Computed properties of TiNiCo6 (Fm-3m)

This crystal was derived from TiCo3 (Pm-3m) by replacing 50% of the Ti by Ni in an ordered pattern.

The geometry is from r2SCAN (VASP, 450 eV cutoff) under symmetry constraints. Single-point runs followed with PBEsol+SOC (VASP). Values from PBEsol (Quantum ESPRESSO) and the machine-learned potential MACE-MPA-0 follow a separate relaxation.

Computing times, on virtual CPUs of a shared Intel Xeon server
Method | k-points | One run
r2SCAN (VASP) | 10×10×10 | not given
r2SCAN (GPAW) | 10×10×10 | 5.7 min on 8 CPUs
PBEsol (Quantum ESPRESSO) | 10×10×10 | not given
PBEsol+SOC (VASP) | 10×10×10 | not given
SCAN (VASP) | 10×10×10 | not given
OFR2 (VASP) | 10×10×10 | not given
RPA@PBEsol (VASP) | n/a | not given
MACE-MPA-0 | n/a | under 1 s on 1 CPU
PBEsol+DMFT (w2dynamics) | 14×14×14 | not given
One run is the wall time to compute the 8-atom cell from scratch, at fixed geometry with those k-points, plus any analysis of its bands, orbitals and charges, which differs between methods. The RPA's time for a cell covers about twenty starts of its program, on the primitive cell and several k-meshes, which count as one run. DMFT's k-points and times are for primitive cells, which can have fewer atoms, and one run covers its bands and all the iterations of its loop.

r2SCAN tends to overstate a metal's moments. The density of states is a broadened average over interpolated bands, and can be 20% or more from the value at the Fermi level itself. The spins were started parallel, and another order may lie lower.

Cubic, Fm-3m (No. 225), with a = 7.112 Å
Ni 4a (0, 0, 0)
Ti 4b (0, 0, 1/2)
Co 24d (0, 1/4, 1/4)

At 0 K, MACE-MPA-0 finds no imaginary vibration in a supercell of 64 atoms. Its r2SCAN energy of mixing from TiCo3 and NiCo3 in the Pm-3m structure is +60 meV/atom. The RPA's numerical error is about 5 meV per atom in a crystal with a clear gap and 15 in one without (40 in a magnetic metal), or at times three times that, so it doesn't resolve smaller differences. Its formation energies count from magnetic elements whose own energies can be 0.1 to 0.2 eV per atom off. In RPA@PBEsol (VASP), at the r2SCAN geometry and so with some strain energy, this crystal's formation energy from the elements is −0.069 eV/atom, and its energy of mixing from TiCo3 and NiCo3 in the Pm-3m structure is 23.3 meV/atom.

Formation energy (eV/atom): PBEsol gives −0.068, MACE-MPA-0 gives −0.076
Spin moment per atom (μB): PBEsol gives 1.06, PBEsol+SOC gives 1.04
Volume per atom (Å³): PBEsol gives 10.82, MACE-MPA-0 gives 11.32
Bulk modulus (GPa): PBEsol gives 220, MACE-MPA-0 gives 191
Density of states within 0.4 eV of E_F (states/eV per atom): PBEsol gives 1.11, PBEsol+SOC gives 1.20
Shear modulus (GPa): PBEsol gives 93, MACE-MPA-0 gives 83
Debye temperature from elasticity (K): PBEsol gives 489, MACE-MPA-0 gives 466

Dynamical mean-field theory (PBEsol+DMFT in w2dynamics; U = 7.3 eV and J = 0.88 eV on Co d; U = 8.5 eV and J = 0.93 eV on Ni d; U = 3.7 eV and J = 0.57 eV on Ti d) describes the paramagnet at 600 K. Such results depend on U and J. The paramagnet is a Fermi liquid. It has a mass enhancement of 2.1 and no large unscreened d moment.